Relaxed structures: Hf5AlSiC3

Biaxial strain was applied to Hf5AlSiC3 in the (0001) plane. Positive strain is tensile. Indices refer to the conventional cell of the ordered crystal (R3m). The atoms and the rest of the lattice relaxed, so that the only stress is the imposed one.

Hf5AlSiC3 (R3m), -1% biaxial strain in the (0001) plane, relaxed in PBEsol (Quantum ESPRESSO):
{"group": "R3m", "cell": {"a": 3.225, "c": 49.511}, "sites": [["Al", "3a", 0, 0, 0.5972], ["C", "3a", 0, 0, 0.0027], ["C", "3a", 0, 0, 0.1371], ["C", "3a", 0, 0, 0.8593], ["Hf", "3a", 0, 0, 0.2166], ["Hf", "3a", 0, 0, 0.3109], ["Hf", "3a", 0, 0, 0.498], ["Hf", "3a", 0, 0, 0.6949], ["Hf", "3a", 0, 0, 0.7794], ["Si", "3a", 0, 0, 0.4039]]}

Hf5AlSiC3 (R3m), +1% biaxial strain in the (0001) plane, relaxed in PBEsol (Quantum ESPRESSO):
{"group": "R3m", "cell": {"a": 3.29, "c": 48.901}, "sites": [["Al", "3a", 0, 0, 0.5973], ["C", "3a", 0, 0, 0.0028], ["C", "3a", 0, 0, 0.1369], ["C", "3a", 0, 0, 0.8594], ["Hf", "3a", 0, 0, 0.2165], ["Hf", "3a", 0, 0, 0.3109], ["Hf", "3a", 0, 0, 0.498], ["Hf", "3a", 0, 0, 0.6949], ["Hf", "3a", 0, 0, 0.7794], ["Si", "3a", 0, 0, 0.4038]]}

Hf5AlSiC3 (R3m), +2% biaxial strain in the (0001) plane, relaxed in PBEsol (Quantum ESPRESSO):
{"group": "R3m", "cell": {"a": 3.322, "c": 48.604}, "sites": [["Al", "3a", 0, 0, 0.5973], ["C", "3a", 0, 0, 0.0028], ["C", "3a", 0, 0, 0.1368], ["C", "3a", 0, 0, 0.8594], ["Hf", "3a", 0, 0, 0.2165], ["Hf", "3a", 0, 0, 0.311], ["Hf", "3a", 0, 0, 0.498], ["Hf", "3a", 0, 0, 0.695], ["Hf", "3a", 0, 0, 0.7794], ["Si", "3a", 0, 0, 0.4038]]}

Hf5AlSiC3 (R3m), +2% biaxial strain in the (0001) plane, other dimensions held, relaxed in PBEsol (Quantum ESPRESSO):
{"group": "R3m", "cell": {"a": 3.322, "c": 49.206}, "sites": [["Al", "3a", 0, 0, 0.5973], ["C", "3a", 0, 0, 0.0029], ["C", "3a", 0, 0, 0.1369], ["C", "3a", 0, 0, 0.8592], ["Hf", "3a", 0, 0, 0.2161], ["Hf", "3a", 0, 0, 0.3113], ["Hf", "3a", 0, 0, 0.4979], ["Hf", "3a", 0, 0, 0.6949], ["Hf", "3a", 0, 0, 0.7796], ["Si", "3a", 0, 0, 0.4039]]}
